Relaxed structures: AlB2P3

In AlB2P3, one B atom in 8 (site 1 of 2) was replaced by Si, Zn or Ge. All runs used one cell of 24 atoms, in which the atoms and the lattice relaxed.

Si substituting for B (site 1 of 2) in AlB2P3 (P3m1), 1 in 8, relaxed in PBE (Quantum ESPRESSO):
{"group": "P3m1", "cell": {"a": 6.922, "c": 8.721}, "sites": [["Al", "1c", "2/3", "1/3", 0.9915], ["Al", "3d", 0.1687, 0.3373, 0.0019], ["B", "1b", "1/3", "2/3", 0.351], ["B", "3d", 0.0002, 0.5001, 0.6457], ["B", "3d", 0.3384, 0.1692, 0.3431], ["P", "1a", 0, 0, 0.3984], ["P", "1b", "1/3", "2/3", 0.1261], ["P", "1c", "2/3", "1/3", 0.7186], ["P", "3d", 0.0001, 0.5001, 0.4187], ["P", "3d", 0.1816, 0.3631, 0.728], ["P", "3d", 0.337, 0.1685, 0.1159], ["Si", "1a", 0, 0, 0.6546]]}

Zn substituting for B (site 1 of 2) in AlB2P3 (P3m1), 1 in 8, relaxed in PBE (Quantum ESPRESSO):
{"group": "P3m1", "cell": {"a": 6.902, "c": 8.772}, "sites": [["Al", "1c", "2/3", "1/3", 0.9854], ["Al", "3d", 0.1719, 0.3439, 0.9947], ["B", "1b", "1/3", "2/3", 0.3544], ["B", "3d", 0.0058, 0.5029, 0.6488], ["B", "3d", 0.3335, 0.1667, 0.3419], ["P", "1a", 0, 0, 0.4012], ["P", "1b", "1/3", "2/3", 0.1332], ["P", "1c", "2/3", "1/3", 0.7165], ["P", "3d", 0.0007, 0.5003, 0.4213], ["P", "3d", 0.1813, 0.3626, 0.7276], ["P", "3d", 0.3365, 0.1682, 0.1156], ["Zn", "1a", 0, 0, 0.6593]]}

Ge substituting for B (site 1 of 2) in AlB2P3 (P3m1), 1 in 8, relaxed in PBE (Quantum ESPRESSO):
{"group": "P3m1", "cell": {"a": 6.959, "c": 8.72}, "sites": [["Al", "1c", "2/3", "1/3", 0.9897], ["Al", "3d", 0.171, 0.3421, 0.0029], ["B", "1b", "1/3", "2/3", 0.3539], ["B", "3d", 0.0007, 0.5004, 0.6468], ["B", "3d", 0.3372, 0.1686, 0.3412], ["Ge", "1a", 0, 0, 0.6562], ["P", "1a", 0, 0, 0.392], ["P", "1b", "1/3", "2/3", 0.1304], ["P", "1c", "2/3", "1/3", 0.718], ["P", "3d", 0.1869, 0.3738, 0.7302], ["P", "3d", 0.337, 0.1685, 0.1129], ["P", "3d", 0.5002, 0.0003, 0.4192]]}
